Ge3Pb5 (Fmm2)

Ge3Pb5 was derived from Ge3Si5 (Fmm2; itself made from Si by substitution) by replacing Si by Pb.

Method
We optimised the atoms and lattice with plane-wave r2SCAN in VASP, keeping the symmetry. For comparison we relaxed it with PBEsol (Quantum ESPRESSO) and the machine-learned potential PET-MAD-S 1.6.

Computing times, on virtual CPUs of a shared AMD EPYC server
Method | k-points | One run
r2SCAN (VASP) | 6×6×6 | not given
r2SCAN (GPAW) | 6×6×6 | 7.4 min on 8 CPUs
PBEsol (Quantum ESPRESSO) | 6×6×6 | not given
r2SCAN+rVV10 (VASP) | 6×6×6 | not given
HSE06 (VASP) | 6×6×6 | not given
PET-MAD-S 1.6 | n/a | under 1 s on 1 CPU
One run is the wall time to compute the 8-atom cell from scratch, at fixed geometry with those k-points, plus any analysis of its bands, orbitals and charges, which differs between methods. HSE06 (VASP) takes its exact exchange from every second k-point along each axis.

A machine-learned potential finds that this structure, once disturbed, distorts and gains at least 71 meV per atom. The density of states is a broadened average over interpolated bands, and can be 20% or more from the value at the Fermi level itself.

Structure
The crystal is orthorhombic (Fmm2). Its primitive cell in extended XYZ format, in Å:
8
Lattice="0 4.4511 6.6659 4.6064 0 6.6659 4.6064 4.4511 0" pbc="T T T"
Pb 2.303 2.226 1.856
Pb 2.478 4.451 6.547
Pb 6.91 6.677 8.522
Pb 6.734 4.451 6.547
Pb 4.606 4.451 11.561
Ge 4.606 4.451 4.824
Ge 4.606 2.378 3.402
Ge 4.606 6.525 3.402

Properties
Formation energy (eV/atom): r2SCAN gives 0.220, PBEsol gives 0.298, PET-MAD-S 1.6 gives 0.211
Volume per atom (Å³): r2SCAN gives 34.17, PBEsol gives 33.79, PET-MAD-S 1.6 gives 34.11
Bulk modulus (GPa): PET-MAD-S 1.6 gives 42
Density of states at E_F (states/eV per atom): r2SCAN gives 0.22, PBEsol gives 0.25

It has no band gap in r2SCAN, and the states at the Fermi level are mainly Pb p. It has none in HSE06 either.

Stability
At 0 K, PET-MAD-S 1.6 finds no imaginary vibration in a supercell of 64 atoms. In r2SCAN it is unstable against its elements.